Relaxed structures from a DFT study of C on O's site in WO3 (P21/c)

They can include metastable forms and reference structures, such as a clean host or a free molecule. Learned potentials proposed many of the starting structures, and made any amorphous part.

A periodic cell (1 C, 47 O and 16 W atoms, charge +2), relaxed in HSE06:
64
Lattice="0 -10.3897 0 10.5708 0 0.0118 5.0934 -5.1948 7.7434" pbc="T T T"
O 9.319 -6.668 0.022
O 9.304 -1.511 0.031
O 6.516 -3.655 0.063
O 4.096 -1.5 0.064
O 2.466 -10.668 1.522
W 1.303 -9.348 1.604
W 6.619 -9.259 1.656
O 2.503 -5.441 1.737
O 7.62 -5.439 1.717
W 1.319 -4.1 1.671
O 7.749 -10.659 1.75
O 10.389 -10.267 1.771
O 5.08 -10.204 1.803
O 10.418 -5.223 1.842
O 5.013 -4.996 1.849
O 2.836 -8.1 1.997
O 8.221 -8.058 2.021
O 5.543 -7.599 2.042
O 2.846 -2.83 2.043
W 6.404 -3.95 2.109
O 8.118 -2.935 2.075
O 10.77 -2.502 2.057
W 9.227 -1.544 2.138
W 3.919 -11.785 2.156
W 3.976 -6.722 2.152
W 8.99 -6.443 2.196
O 5.529 -2.346 2.208
O 10.865 -7.815 2.805
C 11.453 -8.633 3.543
O 9.189 -11.554 3.839
O 3.754 -11.413 3.839
O 6.585 -9.243 3.803
O 11.849 -4.111 3.807
O 3.896 -6.399 3.866
O 8.933 -6.206 3.918
O 6.555 -4.169 3.884
O 4.888 -13.119 5.465
W 6.482 -8.999 5.525
W 11.772 -3.811 5.527
O 10.243 -13.178 5.61
O 7.616 -12.776 5.601
O 4.937 -7.989 5.626
O 12.894 -12.799 5.658
O 10.127 -7.948 5.705
O 7.568 -7.578 5.731
O 12.857 -7.591 5.706
W 6.379 -14.03 5.815
O 10.661 -10.533 5.805
O 5.308 -10.557 5.873
O 7.965 -10.234 5.914
O 13.178 -10.17 5.941
O 10.567 -5.354 5.888
O 13.228 -5.063 5.921
W 9.195 -11.582 5.999
W 11.637 -8.851 6.022
W 14.459 -6.409 6.044
O 5.325 -5.322 5.999
W 14.352 -11.515 6.054
W 9.057 -6.311 6.106
O 7.88 -4.958 6.16
O 11.718 -14.158 7.684
O 6.219 -13.732 7.66
O 9.173 -11.854 7.723
O 6.386 -9.003 7.705

A periodic cell (1 C, 47 O and 16 W atoms, charge +1, net moment 1 μB), relaxed in HSE06:
64
Lattice="0 -10.3897 0 10.5708 0 0.0118 5.0934 -5.1948 7.7434" pbc="T T T"
O 9.194 -6.716 0.027
O 3.913 -1.519 0.041
O 3.84 -6.804 0.101
O 9.24 -1.447 0.097
O 5.028 -4.965 1.588
W 6.57 -4.003 1.611
O 5.149 -10.225 1.695
W 6.534 -9.093 1.688
W 1.527 -9.004 1.659
O 10.323 -4.959 1.686
W 1.211 -3.905 1.669
O 2.512 -10.498 1.776
O 7.925 -10.434 1.818
O 7.728 -5.361 1.768
O 2.434 -5.32 1.809
O 10.788 -7.585 2.007
O 5.506 -2.408 2.02
O 5.469 -7.546 2.078
O 2.784 -2.752 2.148
O 8.067 -2.817 2.145
O 10.749 -2.282 2.057
W 3.983 -11.814 2.161
O 2.859 -7.938 2.242
O 8.084 -7.925 2.18
W 9.261 -6.578 2.173
W 3.969 -6.418 2.176
W 9.112 -11.813 2.255
O 10.68 -10.029 2.699
C 11.254 -9.579 3.751
O 6.456 -9.341 3.816
O 6.406 -4.165 3.753
O 11.678 -4.106 3.814
O 4.001 -11.48 3.864
O 9.289 -6.251 3.88
O 3.974 -6.146 3.881
O 9.094 -11.586 3.974
W 11.715 -9.085 5.543
W 6.447 -8.984 5.527
O 12.949 -7.66 5.514
W 6.423 -3.894 5.479
W 11.712 -3.79 5.53
O 4.908 -13.211 5.639
O 7.561 -12.895 5.616
O 12.891 -12.847 5.558
O 7.636 -7.655 5.552
O 10.19 -13.201 5.708
O 4.943 -7.978 5.656
O 10.213 -7.976 5.692
O 13.168 -10.322 5.809
O 7.887 -5.098 5.888
W 14.443 -11.644 6.049
O 5.287 -10.554 6.028
O 7.858 -10.289 5.996
O 5.274 -5.388 5.989
O 13.163 -5.069 5.962
W 9.054 -11.644 6.132
O 10.51 -10.602 6.133
W 9.154 -6.43 6.064
W 14.334 -6.439 6.092
O 10.593 -5.361 6.052
O 6.412 -14.106 7.69
O 11.768 -14.023 7.726
O 11.806 -8.868 7.652
O 6.447 -8.816 7.708

A periodic cell (1 C, 47 O and 16 W atoms, charge +3, net moment 1 μB), relaxed in HSE06:
64
Lattice="0 -10.3897 0 10.5708 0 0.0118 5.0934 -5.1948 7.7434" pbc="T T T"
O 4.098 -6.689 0.007
O 9.334 -6.645 0.011
O 4.181 -1.536 0.034
O 6.448 -3.527 0.123
O 9.36 -1.532 0.058
O 2.446 -10.724 1.361
W 1.383 -9.35 1.512
O 7.565 -5.387 1.617
O 7.778 -10.63 1.74
W 6.617 -9.264 1.651
O 2.471 -5.46 1.722
W 1.303 -4.096 1.661
O 5.068 -10.211 1.805
O 10.433 -10.222 1.849
O 10.371 -5.17 1.845
O 5.004 -4.97 1.898
O 2.791 -8.116 2.004
O 8.178 -8.005 1.987
O 2.852 -2.836 2.001
W 3.901 -11.776 2.14
O 5.497 -7.611 2.065
W 6.403 -3.903 2.102
O 8.103 -2.881 2.103
O 10.779 -2.486 2.092
W 3.965 -6.696 2.165
W 8.922 -6.378 2.162
W 9.261 -1.502 2.177
O 5.505 -2.337 2.332
O 10.749 -7.632 2.89
C 11.352 -8.461 3.464
O 3.653 -11.379 3.805
O 6.631 -9.263 3.791
O 11.905 -4.127 3.798
O 9.194 -11.55 3.882
O 3.865 -6.411 3.872
O 8.825 -6.143 3.881
O 6.62 -4.213 3.891
O 4.926 -13.101 5.444
W 6.625 -9.123 5.525
W 11.913 -3.94 5.529
O 10.281 -13.186 5.636
O 4.972 -8.004 5.642
O 10.164 -7.957 5.617
W 6.38 -14.076 5.705
O 7.618 -12.807 5.664
O 12.915 -12.815 5.67
O 7.595 -7.602 5.736
O 12.862 -7.605 5.742
O 5.271 -10.545 5.822
O 10.55 -5.351 5.821
O 10.652 -10.51 5.879
O 7.965 -10.275 5.911
O 13.241 -5.096 5.925
W 9.3 -11.727 6.018
W 14.324 -11.508 6.045
O 13.137 -10.157 5.987
O 5.313 -5.327 5.978
W 11.632 -8.85 6.111
W 3.988 -6.558 6.054
W 9.046 -6.319 6.094
O 7.871 -4.975 6.219
O 11.7 -14.177 7.68
O 6.156 -13.808 7.664
O 6.368 -9.013 7.697

A periodic cell (1 C, 47 O and 16 W atoms, charge +6), relaxed in DD-RSH-CAM:
64
Lattice="0 -10.3897 0 10.5708 0 0.0118 5.0934 -5.1948 7.7434" pbc="T T T"
O 9.305 -1.46 0.029
O 6.45 -3.509 0.094
O 4.181 -1.628 0.083
O 2.507 -10.441 1.557
W 1.283 -9.153 1.58
O 7.776 -5.263 1.595
W 1.318 -4.052 1.648
W 6.592 -9.262 1.654
W 9.012 -6.425 1.715
O 7.847 -10.507 1.795
O 5.109 -10.331 1.84
O 2.611 -5.259 1.786
O 10.478 -5.248 1.824
O 10.499 -10.257 1.919
O 8.018 -7.88 1.949
O 5.19 -5.056 1.917
O 5.362 -7.717 2.047
W 6.4 -3.789 2.038
O 2.699 -2.639 2.011
O 2.614 -7.903 2.068
O 7.989 -2.747 2.067
O 10.677 -2.532 2.052
W 9.272 -11.833 2.198
W 3.799 -11.659 2.207
W 3.966 -6.642 2.203
O 5.333 -2.437 2.362
O 10.736 -7.894 2.795
O 6.552 -9.247 3.817
O 9.366 -6.589 3.79
O 11.807 -4.084 3.835
O 9.187 -11.6 3.896
O 3.623 -11.38 3.921
C 10.238 -7.504 3.881
O 3.913 -6.386 3.891
O 6.727 -4.204 3.878
O 10.489 -7.914 5.051
O 5.095 -13.118 5.445
W 6.427 -9.059 5.514
W 11.674 -3.908 5.533
O 5.106 -7.89 5.649
O 12.994 -7.809 5.65
W 6.56 -3.878 5.622
O 10.371 -13.085 5.659
O 13.043 -12.935 5.725
O 7.855 -7.8 5.715
O 7.768 -13.002 5.764
O 5.194 -10.529 5.812
O 10.569 -10.342 5.775
O 10.485 -5.379 5.847
W 3.912 -11.826 5.872
O 7.842 -10.404 5.908
O 5.278 -5.28 5.942
O 13.139 -5.174 5.919
W 9.173 -11.56 6.042
W 14.422 -6.394 6.07
W 11.931 -9.126 6.182
W 9.041 -6.47 6.175
O 7.842 -5.178 6.22
O 13.15 -10.352 6.266
O 11.66 -14.238 7.695
O 6.173 -13.939 7.674
O 14.562 -12.027 7.736
O 9.212 -11.757 7.745
O 6.388 -9.033 7.693

A periodic cell (1 C, 47 O and 16 W atoms, charge +5, net moment 1 μB), relaxed in DD-RSH-CAM:
64
Lattice="0 -10.3897 0 10.5708 0 0.0118 5.0934 -5.1948 7.7434" pbc="T T T"
O 4.081 -6.616 0.021
O 9.326 -1.454 0.047
O 6.44 -3.513 0.07
O 4.186 -1.607 0.056
O 2.517 -10.443 1.553
W 1.301 -9.193 1.592
O 7.81 -5.259 1.573
W 6.625 -9.229 1.665
W 9.059 -6.444 1.652
W 1.326 -4.037 1.662
O 7.853 -10.5 1.796
O 5.126 -10.32 1.838
O 2.612 -5.263 1.786
O 10.493 -5.252 1.861
O 5.199 -5.113 1.885
O 10.499 -10.269 1.968
O 8.006 -7.876 1.984
O 7.988 -2.737 2.046
O 2.691 -2.638 1.968
W 3.903 -11.724 2.106
O 2.583 -7.905 2.122
O 5.338 -7.737 2.074
W 6.446 -3.885 2.066
O 10.663 -2.547 2.081
W 9.259 -11.841 2.217
W 3.946 -6.652 2.218
O 5.334 -2.486 2.32
O 10.673 -7.868 2.75
O 6.563 -9.256 3.832
O 9.361 -6.588 3.85
O 11.842 -4.068 3.84
O 9.156 -11.608 3.917
O 3.687 -11.448 3.882
C 10.225 -7.508 3.872
O 3.902 -6.373 3.904
O 6.667 -4.166 3.875
O 10.523 -7.966 5.013
O 5.078 -13.094 5.449
W 6.473 -9.02 5.527
W 11.718 -3.86 5.54
O 10.354 -13.099 5.662
O 13.02 -12.928 5.739
W 3.884 -11.715 5.729
O 5.115 -7.886 5.652
O 7.868 -7.794 5.704
O 13.006 -7.795 5.68
W 6.479 -3.825 5.657
O 7.748 -12.996 5.772
O 5.188 -10.496 5.832
O 10.538 -10.369 5.825
O 7.826 -10.407 5.942
O 10.524 -5.379 5.85
O 5.287 -5.296 5.946
O 13.15 -5.169 5.946
W 9.147 -11.588 6.062
W 9.057 -6.406 6.135
W 14.417 -6.404 6.087
O 13.118 -10.341 6.221
W 11.893 -9.104 6.168
O 7.863 -5.159 6.186
O 11.666 -14.217 7.706
O 6.17 -13.96 7.686
O 14.525 -12.006 7.727
O 6.376 -9.024 7.704

A periodic cell (1 C, 47 O and 16 W atoms, charge +4), relaxed in DD-RSH-CAM:
64
Lattice="0 -10.3897 0 10.5708 0 0.0118 5.0934 -5.1948 7.7434" pbc="T T T"
O 9.482 -6.79 0.035
O 4.055 -6.653 0.011
O 9.375 -1.425 0.036
O 2.53 -10.426 1.542
W 1.3 -9.171 1.568
O 7.766 -5.237 1.563
W 6.611 -9.238 1.653
W 1.302 -4.07 1.667
O 7.852 -10.502 1.765
O 5.141 -10.297 1.826
O 2.628 -5.251 1.761
W 6.408 -3.811 1.774
O 10.5 -10.283 1.909
O 10.532 -5.344 1.894
O 5.176 -5.077 1.86
O 8.072 -7.899 1.991
O 7.965 -2.715 1.97
O 2.671 -2.64 1.954
O 2.591 -7.877 2.072
O 5.367 -7.699 2.069
O 10.633 -2.586 2.086
W 9.26 -11.828 2.183
W 3.842 -11.703 2.164
W 3.961 -6.633 2.2
W 8.955 -6.353 2.178
O 5.346 -2.453 2.23
O 10.787 -8.041 3.071
O 3.716 -11.456 3.846
O 6.577 -9.238 3.825
O 6.691 -4.152 3.778
O 11.876 -4.052 3.832
O 9.15 -11.581 3.88
O 3.886 -6.375 3.893
O 8.842 -6.12 3.874
C 10.928 -8.323 4.269
O 10.272 -7.872 5.231
O 5.012 -13.197 5.451
W 6.457 -9.004 5.522
W 6.524 -3.851 5.481
W 11.744 -3.81 5.533
O 10.308 -13.126 5.631
O 5.015 -7.958 5.637
O 7.676 -12.909 5.685
O 12.989 -12.89 5.745
O 7.711 -7.698 5.735
O 12.992 -7.748 5.757
O 10.535 -5.354 5.823
O 5.272 -10.584 5.851
O 10.586 -10.479 5.861
O 7.887 -10.33 5.943
O 5.345 -5.332 5.882
O 13.191 -5.136 5.944
O 13.22 -10.347 5.993
W 11.947 -9.16 5.955
W 14.552 -11.794 6.074
W 9.123 -11.604 6.052
W 14.455 -6.377 6.072
W 9.055 -6.346 6.066
O 7.862 -5.039 6.187
O 11.667 -14.189 7.694
O 6.166 -13.943 7.682
O 6.323 -9.041 7.711
O 11.446 -8.756 7.703
O 9.256 -6.748 7.724

A periodic cell (1 C, 47 O and 16 W atoms, charge +3, net moment 1 μB), relaxed in DD-RSH-CAM:
64
Lattice="0 -10.3897 0 10.5708 0 0.0118 5.0934 -5.1948 7.7434" pbc="T T T"
O 4.078 -6.614 0.01
O 4.192 -1.502 0.017
O 6.434 -3.575 0.131
O 9.355 -1.448 0.056
O 2.522 -10.665 1.356
W 1.396 -9.355 1.512
O 7.616 -5.328 1.639
W 6.624 -9.267 1.657
W 1.303 -4.101 1.665
O 7.833 -10.577 1.811
O 5.121 -10.25 1.836
O 2.513 -5.411 1.798
O 10.505 -10.272 1.892
O 8.142 -7.953 1.947
O 10.415 -5.221 1.869
O 2.75 -8.068 1.965
O 5.459 -7.645 2.01
O 5.048 -5.008 1.95
O 2.816 -2.794 1.96
O 10.737 -2.53 2.031
W 3.898 -11.785 2.128
W 6.403 -3.912 2.13
O 8.067 -2.831 2.063
W 3.963 -6.703 2.166
W 8.926 -6.37 2.165
W 9.256 -1.507 2.179
O 5.475 -2.371 2.285
O 10.696 -7.691 2.819
C 11.332 -8.44 3.447
O 3.65 -11.421 3.784
O 6.608 -9.198 3.798
O 11.869 -4.059 3.806
O 9.221 -11.628 3.882
O 3.883 -6.491 3.869
O 8.827 -6.174 3.871
O 6.635 -4.155 3.899
O 4.979 -13.045 5.464
W 6.626 -9.125 5.52
W 11.912 -3.944 5.53
O 10.236 -7.895 5.627
W 6.38 -14.07 5.729
O 10.327 -13.135 5.715
O 7.658 -12.86 5.723
O 12.965 -12.875 5.704
O 5.024 -7.954 5.717
O 5.207 -10.487 5.784
O 7.903 -10.333 5.849
O 7.65 -7.661 5.763
O 12.916 -7.67 5.8
O 10.489 -5.292 5.798
O 10.582 -10.455 5.862
O 13.07 -10.213 5.941
O 5.251 -5.276 5.923
O 13.178 -5.158 5.86
W 9.3 -11.718 6.033
W 14.312 -11.502 6.032
W 11.638 -8.856 6.141
W 3.988 -6.547 6.061
W 9.042 -6.319 6.089
O 7.814 -5.034 6.191
O 11.721 -14.249 7.694
O 6.127 -13.857 7.663
O 14.422 -11.784 7.73
O 6.386 -9.089 7.707

A periodic cell (1 C, 47 O and 16 W atoms, charge +2), relaxed in DD-RSH-CAM:
64
Lattice="0 -10.3897 0 10.5708 0 0.0118 5.0934 -5.1948 7.7434" pbc="T T T"
O 9.298 -1.44 0.025
O 6.524 -3.713 0.062
O 4.095 -1.444 0.056
O 2.537 -10.605 1.545
W 1.316 -9.352 1.6
W 6.619 -9.258 1.663
W 1.316 -4.1 1.676
O 7.804 -10.599 1.811
O 10.45 -10.312 1.807
O 5.134 -10.246 1.849
O 2.542 -5.388 1.802
O 7.68 -5.377 1.758
O 10.46 -5.261 1.876
O 5.062 -5.038 1.885
O 2.791 -8.045 1.959
O 8.184 -8.004 1.978
O 5.5 -7.633 1.997
O 8.066 -2.871 2.031
O 2.8 -2.783 2.002
O 10.72 -2.544 2.005
W 6.409 -3.956 2.126
W 9.22 -1.539 2.139
W 3.914 -11.792 2.151
W 3.967 -6.721 2.153
W 9.004 -6.439 2.207
O 5.486 -2.391 2.151
O 10.815 -7.821 2.732
C 11.422 -8.578 3.501
O 9.207 -11.624 3.837
O 3.754 -11.468 3.827
O 6.574 -9.177 3.814
O 11.826 -4.042 3.817
O 3.905 -6.465 3.861
O 8.938 -6.258 3.918
O 6.56 -4.117 3.884
O 4.936 -13.074 5.481
W 6.49 -9.002 5.528
W 11.778 -3.816 5.533
O 7.656 -12.831 5.649
O 10.29 -13.135 5.672
O 12.944 -12.862 5.706
O 4.986 -7.948 5.683
O 10.186 -7.901 5.748
O 12.908 -7.661 5.744
W 6.381 -14.034 5.824
O 5.257 -10.512 5.837
O 10.604 -10.488 5.779
O 7.617 -7.634 5.773
O 7.917 -10.289 5.861
O 13.125 -10.232 5.898
O 5.266 -5.282 5.95
O 10.51 -5.307 5.857
O 13.17 -5.126 5.868
W 9.192 -11.584 6.003
W 14.348 -11.515 6.048
W 14.453 -6.413 6.045
W 11.645 -8.865 6.052
W 9.051 -6.311 6.105
O 7.825 -5.013 6.124
O 11.721 -14.227 7.698
O 6.201 -13.784 7.652
O 9.158 -11.789 7.718
O 6.395 -9.072 7.717
O 14.418 -11.809 7.751

A periodic cell (1 C, 47 O and 16 W atoms, charge +1, net moment 1 μB), relaxed in DD-RSH-CAM:
64
Lattice="0 -10.3897 0 10.5708 0 0.0118 5.0934 -5.1948 7.7434" pbc="T T T"
O 9.22 -6.66 0.025
O 3.921 -1.447 0.036
O 3.82 -6.731 0.092
O 9.225 -1.39 0.085
W 1.526 -9.013 1.641
O 5.079 -5.008 1.634
W 6.584 -4.005 1.62
O 5.206 -10.274 1.742
W 6.526 -9.092 1.691
O 10.371 -5.004 1.738
W 1.205 -3.901 1.674
O 2.562 -10.45 1.811
O 7.772 -5.309 1.819
O 7.982 -10.381 1.871
O 2.476 -5.252 1.861
O 10.72 -7.665 1.973
O 5.402 -7.6 2.018
O 5.451 -2.456 1.974
O 10.707 -2.298 2.005
O 8.021 -7.865 2.125
O 8.009 -2.755 2.105
O 2.739 -2.702 2.102
W 3.978 -11.82 2.159
O 2.779 -7.862 2.163
W 9.26 -6.593 2.167
W 3.964 -6.406 2.165
W 9.099 -11.802 2.253
O 10.747 -10.046 2.755
C 11.276 -9.567 3.794
O 6.448 -9.261 3.819
O 6.404 -4.108 3.752
O 11.669 -4.023 3.82
O 4 -11.537 3.856
O 9.296 -6.326 3.866
O 3.983 -6.217 3.863
O 9.112 -11.632 3.964
W 6.451 -8.984 5.528
W 6.436 -3.898 5.472
W 11.721 -3.786 5.534
O 7.625 -12.966 5.647
O 12.953 -12.908 5.613
W 11.729 -9.087 5.576
O 7.694 -7.724 5.612
O 13.003 -7.716 5.557
O 4.977 -13.161 5.674
O 5 -7.924 5.701
O 10.27 -7.926 5.731
O 10.254 -13.141 5.757
O 13.127 -10.386 5.798
O 7.827 -5.175 5.83
O 7.796 -10.353 5.934
O 13.102 -5.131 5.902
O 5.235 -10.504 5.981
O 5.207 -5.333 5.95
O 10.525 -5.304 6
W 9.05 -11.638 6.127
W 14.446 -11.641 6.052
O 10.448 -10.55 6.126
W 9.155 -6.435 6.063
W 14.331 -6.437 6.09
O 6.421 -14.17 7.685
O 11.765 -14.096 7.734
O 6.435 -8.883 7.718
O 11.815 -8.929 7.663

A periodic cell (1 C, 47 O and 16 W atoms), relaxed in DD-RSH-CAM:
64
Lattice="0 -10.3897 0 10.5708 0 0.0118 5.0934 -5.1948 7.7434" pbc="T T T"
O 9.229 -6.657 0.044
O 3.83 -6.74 0.091
O 3.899 -1.416 0.062
O 9.215 -1.417 0.068
O 5.081 -5.013 1.63
W 6.582 -3.995 1.611
W 6.552 -9.093 1.692
W 1.499 -9.024 1.675
O 10.37 -4.98 1.743
W 1.223 -3.901 1.671
O 7.986 -10.379 1.846
O 5.228 -10.269 1.752
O 7.779 -5.3 1.831
O 2.478 -5.246 1.839
O 2.596 -10.426 1.858
O 5.411 -7.599 2.031
O 10.745 -7.613 1.974
O 5.458 -2.448 1.954
O 10.717 -2.292 2.007
O 8.034 -7.866 2.124
O 2.742 -2.694 2.103
O 8.023 -2.742 2.098
W 3.981 -11.807 2.156
W 9.12 -11.793 2.245
O 2.771 -7.849 2.166
W 9.265 -6.574 2.166
W 3.971 -6.424 2.159
O 10.715 -10.036 2.694
C 11.23 -9.592 3.807
O 6.471 -9.263 3.817
O 6.399 -4.098 3.758
O 11.681 -4.022 3.815
O 4.034 -11.561 3.861
O 9.292 -6.316 3.868
O 3.966 -6.212 3.854
O 9.101 -11.625 3.957
W 11.697 -9.142 5.498
W 6.444 -8.982 5.528
O 12.99 -7.722 5.523
W 6.433 -3.933 5.482
W 11.722 -3.784 5.532
O 12.967 -12.919 5.619
O 7.661 -7.699 5.624
O 4.99 -13.178 5.71
O 10.264 -13.124 5.742
O 7.62 -12.959 5.673
O 4.98 -7.946 5.68
O 13.18 -10.4 5.804
O 10.228 -7.897 5.793
O 7.808 -5.165 5.834
O 7.82 -10.327 5.945
O 5.184 -5.358 5.923
O 13.084 -5.136 5.909
O 5.279 -10.522 5.982
O 10.513 -5.277 6
W 9.027 -11.651 6.12
W 14.455 -11.634 6.059
O 10.445 -10.56 6.105
W 9.177 -6.459 6.074
W 14.293 -6.468 6.069
O 6.381 -14.232 7.722
O 11.763 -14.079 7.734
O 6.431 -8.869 7.714
O 11.823 -8.94 7.667

A periodic cell (1 C, 47 O and 16 W atoms, charge -1, net moment 1 μB), relaxed in DD-RSH-CAM:
64
Lattice="0 -10.3897 0 10.5708 0 0.0118 5.0934 -5.1948 7.7434" pbc="T T T"
O 4.131 -6.616 0.012
O 9.206 -6.563 0.042
O 9.453 -1.376 0.046
O 3.831 -1.289 0.117
W 1.349 -9.189 1.64
W 6.518 -3.861 1.637
W 6.624 -9.15 1.685
W 1.356 -3.959 1.695
O 7.843 -10.515 1.79
O 5.187 -10.292 1.844
O 2.556 -5.341 1.789
O 7.983 -2.725 1.831
O 2.49 -10.524 1.883
O 2.725 -7.96 1.865
O 7.765 -5.312 1.928
O 10.497 -5.276 1.852
O 5.153 -5.11 1.928
O 5.342 -2.49 1.913
O 10.482 -10.329 1.984
O 8.131 -7.94 2.038
O 5.425 -7.71 2.06
O 2.704 -2.73 2.071
O 10.619 -2.613 2.073
W 9.244 -11.769 2.155
W 3.947 -11.703 2.178
W 3.988 -6.551 2.15
W 9.101 -6.403 2.252
O 10.821 -7.867 2.692
O 6.589 -9.268 3.833
C 11.262 -8.431 3.775
O 11.83 -4.139 3.849
O 6.533 -3.876 3.79
O 9.039 -11.721 3.867
O 3.947 -11.552 3.889
O 3.824 -6.479 3.862
O 9.128 -6.29 3.972
W 11.588 -8.911 5.487
W 6.355 -3.778 5.507
W 6.624 -9.117 5.556
W 11.905 -3.929 5.565
O 10.28 -13.202 5.693
O 4.928 -13.077 5.669
O 12.916 -12.842 5.666
O 10.475 -10.554 5.676
O 13.125 -10.258 5.725
O 5.037 -7.972 5.707
O 7.642 -7.658 5.722
O 5.242 -5.301 5.734
O 7.607 -12.873 5.828
O 12.99 -7.61 5.832
O 5.239 -10.484 5.935
O 7.885 -10.325 5.915
O 13.208 -5.078 5.935
O 7.811 -5.045 5.915
W 9.232 -11.783 6.013
O 10.153 -7.857 5.992
W 14.486 -6.612 6.049
O 10.533 -5.296 5.997
W 14.342 -11.514 6.057
W 9.072 -6.328 6.134
O 6.188 -14.173 7.696
O 11.734 -14.13 7.717
O 11.621 -9.119 7.67
O 6.429 -8.979 7.727

A periodic cell (1 C, 47 O and 16 W atoms, charge -2), relaxed in DD-RSH-CAM:
64
Lattice="0 -10.3897 0 10.5708 0 0.0118 5.0934 -5.1948 7.7434" pbc="T T T"
O 3.974 -6.693 0.04
O 9.246 -6.702 0.043
O 6.59 -3.653 0.104
O 3.993 -1.497 0.075
O 9.252 -1.518 0.077
O 2.469 -10.542 1.7
O 10.345 -10.252 1.68
W 1.238 -9.25 1.651
W 6.537 -9.176 1.687
W 1.252 -3.988 1.675
O 7.752 -10.509 1.79
O 5.087 -10.231 1.769
O 2.471 -5.302 1.779
O 7.775 -5.324 1.819
O 5.068 -5.054 1.791
O 10.372 -5.026 1.762
W 6.529 -4.015 1.766
O 2.752 -7.93 2.003
O 10.687 -7.616 2
O 8.015 -7.935 2.12
O 5.423 -7.628 2.104
O 2.732 -2.731 2.113
O 10.699 -2.428 2.115
W 3.933 -11.793 2.185
W 9.2 -11.798 2.199
W 3.913 -6.612 2.179
W 9.221 -6.606 2.187
O 8.022 -2.731 2.179
O 5.407 -2.43 2.171
O 6.485 -9.292 3.839
C 11.79 -9.2 3.77
O 11.776 -4.109 3.848
O 3.865 -11.441 3.876
O 9.193 -11.44 3.887
O 3.848 -6.316 3.88
O 9.232 -6.299 3.888
O 6.486 -4.133 3.883
W 6.453 -8.98 5.546
W 11.75 -9.045 5.514
O 4.981 -13.134 5.622
O 7.683 -12.881 5.6
O 12.943 -12.856 5.633
W 6.464 -3.838 5.616
W 11.75 -3.792 5.552
O 10.275 -13.138 5.651
O 4.989 -7.945 5.662
O 10.197 -7.91 5.716
O 7.643 -7.671 5.653
O 12.989 -7.602 5.702
O 10.534 -10.557 5.964
O 5.301 -10.532 5.987
O 7.873 -10.285 5.964
O 13.216 -10.308 5.957
O 5.248 -5.349 5.958
O 10.579 -5.31 6.007
O 7.886 -5.127 5.956
O 13.175 -5.037 6.009
W 9.105 -11.601 6.07
W 14.432 -11.601 6.077
W 9.185 -6.444 6.09
W 14.336 -6.434 6.099
O 6.427 -14.014 7.635
O 11.689 -14.06 7.729
O 6.409 -8.876 7.718

A periodic cell (1 C, 47 O and 16 W atoms), relaxed in DD-RSH-CAM:
64
Lattice="0 -10.3897 0 10.5708 0 0.0118 5.0934 -5.1948 7.7434" pbc="T T T"
O 9.228 -6.658 0.02
O 3.92 -1.433 0.022
O 3.798 -6.786 0.094
O 9.204 -1.444 0.059
W 1.458 -8.939 1.625
O 5.155 -5.109 1.597
W 6.537 -3.943 1.621
W 6.577 -9.028 1.688
W 1.286 -3.844 1.665
O 2.577 -10.391 1.838
O 8.036 -10.388 1.842
O 5.268 -10.331 1.77
O 7.815 -5.259 1.828
O 2.518 -5.211 1.839
O 10.437 -5.032 1.769
O 5.354 -7.698 2.01
O 10.669 -7.691 1.952
O 5.351 -2.528 1.969
O 10.657 -2.32 1.988
O 7.991 -7.835 2.102
O 2.685 -2.626 2.083
W 3.968 -11.687 2.157
O 2.713 -7.821 2.168
W 9.235 -6.468 2.161
W 3.951 -6.403 2.163
O 7.958 -2.724 2.164
W 9.087 -11.798 2.281
O 10.769 -10.069 2.78
C 11.273 -9.63 3.83
O 6.491 -9.288 3.824
O 6.377 -4.138 3.756
O 11.691 -4.014 3.823
O 3.995 -11.518 3.87
O 9.284 -6.313 3.874
O 3.994 -6.228 3.864
O 9.121 -11.616 3.997
W 6.467 -9.001 5.528
O 13.009 -7.723 5.544
W 6.425 -3.921 5.47
W 11.739 -3.799 5.537
O 7.622 -12.984 5.625
O 12.957 -12.903 5.619
W 11.716 -9.116 5.589
O 7.704 -7.733 5.612
O 4.974 -13.17 5.672
O 5.014 -7.937 5.674
O 10.267 -7.935 5.719
O 10.26 -13.154 5.757
O 13.134 -10.387 5.821
O 7.828 -5.183 5.817
O 13.109 -5.133 5.893
W 14.454 -11.649 6.05
O 5.245 -10.512 5.978
O 7.8 -10.369 5.955
O 5.211 -5.349 5.961
O 10.535 -5.312 5.989
W 9.047 -11.666 6.136
W 14.321 -6.471 6.075
W 9.16 -6.441 6.052
O 10.441 -10.572 6.174
O 6.436 -14.165 7.665
O 11.773 -14.102 7.719
O 6.442 -8.871 7.699
O 11.82 -8.881 7.667

A periodic cell (48 O and 16 W atoms), relaxed in DD-RSH-CAM:
64
Lattice="0 -10.3897 0 10.5708 0 0.0118 5.0934 -5.1948 7.7434" pbc="T T T"
O 4.056 -6.71 0.039
O 9.22 -6.635 0.046
O 3.936 -1.442 0.043
O 9.349 -1.511 0.051
W 6.591 -9.225 1.677
W 1.119 -9.035 1.685
W 1.303 -4.029 1.669
W 6.401 -3.843 1.689
O 7.837 -10.496 1.783
O 2.491 -10.431 1.826
O 5.141 -10.273 1.795
O 10.408 -10.269 1.817
O 2.543 -5.308 1.774
O 7.773 -5.237 1.832
O 5.113 -5.076 1.819
O 10.421 -5.077 1.797
O 2.711 -7.903 2.047
O 7.991 -7.888 2.094
O 5.411 -7.681 2.11
O 10.641 -7.612 2.061
O 2.706 -2.699 2.088
O 7.998 -2.707 2.052
O 10.7 -2.486 2.122
O 5.354 -2.42 2.062
W 9.247 -11.833 2.211
W 3.772 -11.648 2.194
W 3.96 -6.638 2.202
W 9.057 -6.452 2.199
O 6.552 -9.328 3.845
O 11.763 -9.217 3.85
O 6.48 -4.017 3.845
O 9.176 -11.557 3.917
O 3.841 -11.462 3.909
O 3.885 -6.371 3.908
O 9.126 -6.261 3.912
O 11.836 -4.139 3.852
W 6.62 -9.135 5.56
W 11.704 -8.954 5.556
W 11.905 -3.943 5.566
W 6.418 -3.758 5.553
O 10.298 -13.184 5.694
O 4.952 -13.115 5.662
O 7.653 -12.863 5.704
O 12.947 -12.879 5.667
O 5.008 -7.992 5.686
O 10.236 -7.923 5.658
O 7.656 -7.68 5.662
O 12.935 -7.669 5.712
O 10.559 -10.528 5.946
O 7.905 -10.331 5.938
O 5.272 -5.336 5.929
O 13.191 -5.138 5.946
O 5.256 -10.525 5.961
O 13.131 -10.269 5.964
O 10.541 -5.33 5.968
O 7.846 -5.074 5.961
W 9.266 -11.756 6.065
W 14.366 -11.556 6.085
W 14.549 -6.565 6.076
W 9.083 -6.365 6.081
O 6.327 -14.082 7.71
O 11.717 -14.134 7.717
O 6.429 -8.937 7.709
O 11.605 -8.892 7.717
